Tetragonal HfIn2Al from first principles

HfIn2Al was built from ZrIn2Al (I-4m2) by replacing Zr by Hf.

How was it computed?
The geometry is from r2SCAN (our DFT code, 500 eV cutoff) under symmetry constraints. Values from the hybrid HSE06 (our DFT code), PBEsol (our DFT code) and the machine-learned potential SevenNet-0 follow a separate relaxation.

Computing times, on virtual CPUs of a shared AMD EPYC server
Method | k-points | One run
r2SCAN (our DFT code) | 9×9×9 | 40 s on 1 CPU
r2SCAN (VASP) | 9×9×9 | not given
PBEsol (our DFT code) | 9×9×9 | 23 s on 1 CPU
r2SCAN-L (VASP) | 9×9×9 | not given
LAK (VASP) | 9×9×9 | not given
HSE06 (our DFT code) | 7×7×7 | 59 s on 2 CPUs
SevenNet-0 | n/a | under 1 s on 1 CPU
One run is the wall time to compute the 4-atom cell from scratch, at fixed geometry with those k-points, plus any analysis of its bands, orbitals and charges, which differs between methods.

HSE06 tends to make a metal's bands too wide and its moments too large, so a GGA is often nearer to measurement. The density of states is a broadened average over interpolated bands, and can be 20% or more from the value at the Fermi level itself.

What does the calculation predict?
Formation energy (eV/atom): r2SCAN gives −0.198, HSE06 gives −0.193, PBEsol gives −0.183, SevenNet-0 gives −0.100
Volume per atom (Å³): r2SCAN gives 20.41, HSE06 gives 20.54, PBEsol gives 20.04, SevenNet-0 gives 20.64
Bulk modulus (GPa): HSE06 gives 94, PBEsol gives 97
Density of states at E_F (states/eV per atom): r2SCAN gives 0.31, HSE06 gives 0.27, PBEsol gives 0.33
Shear modulus (GPa): HSE06 gives 60, PBEsol gives 60
Debye temperature from elasticity (K): HSE06 gives 316, PBEsol gives 313
Highest phonon at Γ (cm⁻¹): r2SCAN gives 221, HSE06 gives 218, PBEsol gives 221, SevenNet-0 gives 204

It has no band gap in r2SCAN, and the states at the Fermi level are mainly Hf d and In p. It has none in HSE06 either.

What is known of its stability?
At 0 K, r2SCAN finds no imaginary vibration at the zone centre, though SevenNet-0 finds almost no stiffness against one strain.

Where are the atoms?
The crystal is tetragonal (I-4m2). Its primitive cell in POSCAR format:
HfIn2Al
1.0
0 -4.152 0
-4.152 0 0
2.076 -2.076 -4.7346
Al Hf In
1 1 2
Direct
0.75 0.75 0.5
0 0 0
0.5 0.5 0
0.25 0.25 0.5